Relaxed structures: Hf2Nb3N5

In Hf2Nb3N5 at 20 GPa, every Hf atom was replaced by Ti or Zr. Each began in the structure of Hf2Nb3N5, and the atoms and the lattice relaxed at 20 GPa within its symmetry.

Hf2Nb3N5 (R-3m), at 20 GPa, relaxed in PBEsol (VASP):
{"group": "R-3m", "cell": {"a": 3.072, "c": 37.538}, "sites": [["Hf", "6c", 0, 0, 0.0996], ["N", "3a", 0, 0, 0], ["N", "6c", 0, 0, 0.2007], ["N", "6c", 0, 0, 0.3995], ["Nb", "3b", 0, 0, 0.5], ["Nb", "6c", 0, 0, 0.3006]]}

Hf2Nb3N5 (R-3m), at 20 GPa, relaxed in PBE (our DFT code):
{"group": "R-3m", "cell": {"a": 3.102, "c": 37.887}, "sites": [["Hf", "6c", 0, 0, 0.0996], ["N", "3a", 0, 0, 0], ["N", "6c", 0, 0, 0.2007], ["N", "6c", 0, 0, 0.3994], ["Nb", "3b", 0, 0, 0.5], ["Nb", "6c", 0, 0, 0.3007]]}

Ti2Nb3N5 (R-3m), at 20 GPa, relaxed in PBEsol (VASP):
{"group": "R-3m", "cell": {"a": 2.97, "c": 37.21}, "sites": [["N", "3a", 0, 0, 0], ["N", "6c", 0, 0, 0.2019], ["N", "6c", 0, 0, 0.4032], ["Nb", "3b", 0, 0, 0.5], ["Nb", "6c", 0, 0, 0.2981], ["Ti", "6c", 0, 0, 0.1004]]}

Ti2Nb3N5 (R-3m), at 20 GPa, relaxed in PBE (our DFT code):
{"group": "R-3m", "cell": {"a": 2.994, "c": 37.563}, "sites": [["N", "3a", 0, 0, 0], ["N", "6c", 0, 0, 0.2019], ["N", "6c", 0, 0, 0.4033], ["Nb", "3b", 0, 0, 0.5], ["Nb", "6c", 0, 0, 0.2981], ["Ti", "6c", 0, 0, 0.1004]]}

Zr2Nb3N5 (R-3m), at 20 GPa, relaxed in PBE (our DFT code):
{"group": "R-3m", "cell": {"a": 3.115, "c": 37.908}, "sites": [["N", "3a", 0, 0, 0], ["N", "6c", 0, 0, 0.1997], ["N", "6c", 0, 0, 0.3982], ["Nb", "3b", 0, 0, 0.5], ["Nb", "6c", 0, 0, 0.3009], ["Zr", "6c", 0, 0, 0.0995]]}

Zr2Nb3N5 (R-3m), at 20 GPa, relaxed in r2SCAN (our DFT code):
{"group": "R-3m", "cell": {"a": 3.112, "c": 37.843}, "sites": [["N", "3a", 0, 0, 0], ["N", "6c", 0, 0, 0.1998], ["N", "6c", 0, 0, 0.3983], ["Nb", "3b", 0, 0, 0.5], ["Nb", "6c", 0, 0, 0.3009], ["Zr", "6c", 0, 0, 0.0995]]}
